Relaxed structures: SnMgO2

Sheets with different numbers of (100) layers were taken from layered SnMgO2, stacked as in the bulk. Indices refer to the conventional cell of the ordered crystal (Aem2). On the tetragonal axes of the simpler crystal in which Mg and Sn aren't told apart, (100) is of the type {001}. Each sheet stands free in vacuum, and its atoms and in-plane lattice relaxed.

SnMgO2 (Aem2), relaxed in LDA (CP2K):
{"group": "Aem2", "cell": {"a": 10.328, "b": 4.425, "c": 4.55}, "sites": [["Mg", "4c", 0.4049, 0.25, 0.7515], ["O", "4c", 0.2172, 0.25, 0.7291], ["O", "4c", 0.398, 0.25, 0.2421], ["Sn", "4c", 0.1599, 0.25, 0.2773]]}

A sheet of SnMgO2 (Aem2), 1 layer, relaxed in rev-vdW-DF2 (VASP):
8
Lattice="3.2066 0.0021 0 -0.0034 3.2066 0 0 0 20.0663" pbc="T T F"
Sn 3.195 0.014 6.507
O 1.611 1.594 7.095
Mg 1.599 1.607 9.049
O 0.001 3.202 8.974
Mg 3.204 0.005 11.018
O 1.606 1.6 11.092
O 0.006 3.197 12.972
Sn 1.59 1.616 13.559

A sheet of SnMgO2 (Aem2), 1 layer, relaxed in LDA (CP2K):
8
Lattice="3.1782 -0.0225 0 -0.0279 3.1781 0 0 0 20.0663" pbc="T T F"
Sn 0.039 3.111 6.536
O 1.523 1.63 7.11
O 3.158 -0.002 8.979
Mg 1.581 1.572 9.048
Mg -0.022 3.173 11.018
O 1.555 1.598 11.087
O 3.126 0.03 12.957
Sn 1.642 1.511 13.53

A sheet of SnMgO2 (Aem2), 2 layers, relaxed in rev-vdW-DF2 (VASP):
16
Lattice="3.2029 0.0019 0 -0.0036 3.2029 0 0 0 30.4724" pbc="T T F"
Sn 3.198 0.007 6.486
O 1.605 1.597 7.076
Mg 1.599 1.604 9.031
O 0 3.2 8.957
Mg 3.2 0.005 11.003
O 1.604 1.598 11.076
O 0.009 3.19 12.96
Sn 1.582 1.62 13.553
Sn 3.186 0.019 16.92
O 1.612 1.59 17.513
O 0.001 3.198 19.396
Mg 1.597 1.605 19.47
Mg 3.202 0.003 21.441
O 1.603 1.599 21.515
O 0.002 3.197 23.396
Sn 1.595 1.607 23.987

A sheet of SnMgO2 (Aem2), 3 layers, relaxed in rev-vdW-DF2 (VASP):
24
Lattice="3.2032 0.0004 0 -0.0051 3.2031 0 0 0 40.8786" pbc="T T F"
Sn 3.196 0.008 6.47
O 1.607 1.594 7.06
O -0.001 3.199 8.941
Mg 1.597 1.604 9.015
Mg 3.199 0.005 10.987
O 1.605 1.595 11.06
O 0.012 3.187 12.943
Sn 1.576 1.625 13.536
Sn 3.183 0.021 16.904
O 1.617 1.584 17.497
O 0.003 3.195 19.38
Mg 1.595 1.605 19.453
Mg 3.2 0.004 21.425
O 1.607 1.593 21.498
O 0.013 3.185 23.382
Sn 1.578 1.622 23.974
Sn 3.18 0.023 27.343
O 1.616 1.585 27.936
O 0.001 3.197 29.819
Mg 1.595 1.606 29.892
Mg 3.201 0.002 31.863
O 1.603 1.598 31.937
O 0.003 3.195 33.818
Sn 1.591 1.609 34.409
